Relaxed structures: Pt3In

One point defect at a time was put into Pt3In: Pt vacancy (site 1 of 3); H interstitial. The perfect cell has 32 atoms. Its lattice was held, and the atoms relaxed.

Pt3In (C2/m), relaxed in r2SCAN:
{"group": "C2/m", "cell": {"a": 5.783, "b": 5.783, "c": 8.296, "beta": 110.4}, "sites": [["In", "4i", 0.1247, 0.5, 0.2493], ["Pt", "4e", 0.25, 0.25, 0], ["Pt", "4h", 0, 0.25, 0.5], ["Pt", "4i", 0.1251, 0, 0.25]]}

Pt3In (C2/m), relaxed in PBEsol:
{"group": "C2/m", "cell": {"a": 5.743, "b": 5.743, "c": 8.271, "beta": 110.31}, "sites": [["In", "4i", 0.1245, 0.5, 0.2491], ["Pt", "4e", 0.25, 0.25, 0], ["Pt", "4h", 0, 0.25, 0.5], ["Pt", "4i", 0.1252, 0, 0.2504]]}

Pt3In (started in C2/m), relaxed in r2SCAN+SOC:
{"group": "I4/mmm", "cell": {"a": 4.078, "c": 15.613}, "sites": [["In", "4e", 0, 0, 0.3754], ["Pt", "4c", 0, 0.5, 0], ["Pt", "4d", 0, 0.5, 0.25], ["Pt", "4e", 0, 0, 0.1252]]}

A neutral Pt vacancy (site 1 of 3) in Pt3In (C2/m), 32-atom cell, relaxed in r2SCAN:
{"group": "P-1", "cell": {"a": 8.178, "b": 8.178, "c": 8.296, "alpha": 104.27, "beta": 104.27, "gamma": 90.0}, "sites": [["In", "2i", 0.1781, 0.4409, 0.7625], ["In", "2i", 0.187, 0.9366, 0.7484], ["In", "2i", 0.2979, 0.5586, 0.2384], ["In", "2i", 0.3128, 0.064, 0.2526], ["Pt", "1a", 0, 0, 0], ["Pt", "1d", 0.5, 0, 0], ["Pt", "1e", 0.5, 0.5, 0], ["Pt", "2i", 0.063, 0.3113, 0.2501], ["Pt", "2i", 0.0635, 0.8115, 0.2465], ["Pt", "2i", 0.1252, 0.623, 0.4986], ["Pt", "2i", 0.1276, 0.1294, 0.5104], ["Pt", "2i", 0.248, 0.7494, 0.999], ["Pt", "2i", 0.2483, 0.2502, 0.0003], ["Pt", "2i", 0.3748, 0.8726, 0.4977], ["Pt", "2i", 0.3768, 0.3777, 0.5056], ["Pt", "2i", 0.4381, 0.6866, 0.7503], ["Pt", "2i", 0.4401, 0.1892, 0.753]]}

A neutral Pt vacancy (site 1 of 3) in Pt3In (C2/m), 32-atom cell, relaxed in PBEsol:
{"group": "P-1", "cell": {"a": 8.122, "b": 8.122, "c": 8.271, "alpha": 104.21, "beta": 104.21, "gamma": 90.0}, "sites": [["In", "2i", 0.1777, 0.4412, 0.7634], ["In", "2i", 0.1873, 0.9366, 0.7485], ["In", "2i", 0.297, 0.5584, 0.2375], ["In", "2i", 0.3131, 0.0639, 0.2524], ["Pt", "1a", 0, 0, 0], ["Pt", "1d", 0.5, 0, 0], ["Pt", "1e", 0.5, 0.5, 0], ["Pt", "2i", 0.0634, 0.3107, 0.2508], ["Pt", "2i", 0.0637, 0.8129, 0.2478], ["Pt", "2i", 0.1254, 0.6228, 0.499], ["Pt", "2i", 0.1276, 0.1295, 0.5099], ["Pt", "2i", 0.2484, 0.7504, 0.9992], ["Pt", "2i", 0.2484, 0.2493, 0], ["Pt", "2i", 0.3749, 0.8724, 0.4981], ["Pt", "2i", 0.3769, 0.3778, 0.5056], ["Pt", "2i", 0.4382, 0.6859, 0.75], ["Pt", "2i", 0.4398, 0.1896, 0.7523]]}

A neutral H interstitial in Pt3In (C2/m), 32-atom cell, relaxed in r2SCAN:
{"group": "C2/m", "cell": {"a": 11.566, "b": 11.566, "c": 8.296, "beta": 110.4}, "sites": [["H", "2a", 0, 0, 0], ["In", "4i", 0.1869, 0.5, 0.7502], ["In", "4i", 0.1881, 0, 0.7496], ["In", "8j", 0.0625, 0.2507, 0.2503], ["Pt", "4h", 0, 0.1252, 0.5], ["Pt", "4h", 0, 0.3754, 0.5], ["Pt", "4i", 0.0628, 0.5, 0.2508], ["Pt", "4i", 0.063, 0, 0.252], ["Pt", "8j", 0.1246, 0.3753, 0.0001], ["Pt", "8j", 0.1275, 0.1275, 0.9999], ["Pt", "8j", 0.187, 0.25, 0.7481], ["Pt", "8j", 0.2497, 0.3749, 0.5003]]}

A neutral H interstitial in Pt3In (C2/m), 32-atom cell, relaxed in PBEsol:
{"group": "C2/m", "cell": {"a": 11.486, "b": 11.486, "c": 8.271, "beta": 110.31}, "sites": [["H", "2a", 0, 0, 0], ["In", "4i", 0.187, 0.5, 0.7505], ["In", "4i", 0.188, 0, 0.7498], ["In", "8j", 0.0625, 0.2506, 0.25], ["Pt", "4h", 0, 0.1254, 0.5], ["Pt", "4h", 0, 0.3754, 0.5], ["Pt", "4i", 0.0628, 0.5, 0.251], ["Pt", "4i", 0.0634, 0, 0.2534], ["Pt", "8j", 0.1247, 0.3753, 0.0001], ["Pt", "8j", 0.1274, 0.1274, 0.9999], ["Pt", "8j", 0.187, 0.25, 0.7478], ["Pt", "8j", 0.2495, 0.3749, 0.4999]]}

A neutral H interstitial in Pt3In (C2/m), 32-atom cell, relaxed in r2SCAN+SOC:
{"group": "C2/m", "cell": {"a": 11.536, "b": 11.536, "c": 8.322, "beta": 110.28}, "sites": [["H", "2a", 0, 0, 0], ["In", "4i", 0.1868, 0.5, 0.7503], ["In", "4i", 0.1882, 0, 0.7498], ["In", "8j", 0.0625, 0.2508, 0.2501], ["Pt", "4h", 0, 0.1253, 0.5], ["Pt", "4h", 0, 0.3753, 0.5], ["Pt", "4i", 0.0629, 0.5, 0.2512], ["Pt", "4i", 0.0631, 0, 0.2529], ["Pt", "8j", 0.1246, 0.3753, 0], ["Pt", "8j", 0.1274, 0.1274, 0], ["Pt", "8j", 0.187, 0.2499, 0.7479], ["Pt", "8j", 0.2498, 0.3749, 0.5005]]}
